AlGaSeSTe (Cc)

This crystal was built from Ga2Se2Te (I41md) by replacing 50% of the Se by S in an ordered pattern, then replacing 50% of the Ga by Al in an ordered pattern.

We optimised the atoms and lattice with plane-wave r2SCAN in VASP, keeping the symmetry. For comparison we relaxed it with the hybrid HSE06 (VASP).

Computing times, on virtual CPUs of a shared Intel Xeon server
Method | k-points | One run
r2SCAN (VASP) | 4×4×5 | 3.8 min on 2 CPUs
MS-PBEl (VASP) | 4×4×5 | 7.5 min on 1 CPU
mBJ (VASP) | 4×4×5 | 5.8 min on 1 CPU
HSE06 (VASP) | 2×2×2 | 5.3 min on 2 CPUs
HSE12 (VASP) | 2×2×3 | 2.9 min on 4 CPUs
One run is the wall time to compute the 10-atom cell from scratch, at fixed geometry with those k-points, plus any analysis of its bands, orbitals and charges, which differs between methods. Semilocal runs correct the energies, forces and stresses of HSE06 (VASP) for a coarse k-mesh, and a single run's time leaves them out.

Spin-orbit coupling is left out of the properties listed below, though the crystal holds Te. The formation energy's elemental references include the S8 molecule. Optical values are for the mean permittivity over polarisations, from direct transitions, broadened by 0.1 eV or more, and lack excitons, local fields and phonons. They have a k-mesh of their own (6×6×8), which can leave them a few per cent off. For HSE06 they come from its own bands, often on a coarser mesh. The onset of absorption is not the band gap. In tests on known crystals, it was typically 23% too low in PBEsol and 8% too low in r2SCAN, but 9% too high with the hybrid HSE06. The HSE06 k-mesh is coarse, which can put its gap about 0.05 eV off.

The crystal is monoclinic (Cc). Its primitive cell in JSON:
{"lattice_angstrom": [[-5.0878, 3.708, 3.7282], [5.0878, 3.708, 3.7282], [0.0, -0.189, -7.4487]], "species": ["Ga", "Ga", "Al", "Al", "S", "S", "Se", "Se", "Te", "Te"], "fractional": [[0.2252, 0.0, 0.2229], [0.75, 0.4752, 0.7229], [0.7469, 0.0337, 0.2785], [0.7837, 0.9969, 0.7785], [0.4844, 0.219, 0.2641], [0.969, 0.7344, 0.7641], [0.9741, 0.2321, 0.2489], [0.9821, 0.2241, 0.7489], [0.5887, 0.5966, 0.9855], [0.3466, 0.8387, 0.4855]]}

Property | Method and value
Band gap (eV) | r2SCAN gives 2.27, HSE06 gives 2.85
Formation energy (eV/atom) | r2SCAN gives −0.802, HSE06 gives −0.789
Volume per atom (Å³) | r2SCAN gives 27.39, HSE06 gives 27.59
Onset of strong absorption (10 per μm), in eV | r2SCAN gives 3.00, HSE06 gives 3.55

In r2SCAN the gap is indirect; the valence edge is mainly Te p.

At 0 K, WC in the program GPAW finds no imaginary vibration at the zone centre. Its r2SCAN energy of mixing from Ga2SeSTe and Al2SeSTe in the Cc structure is +9 meV/atom.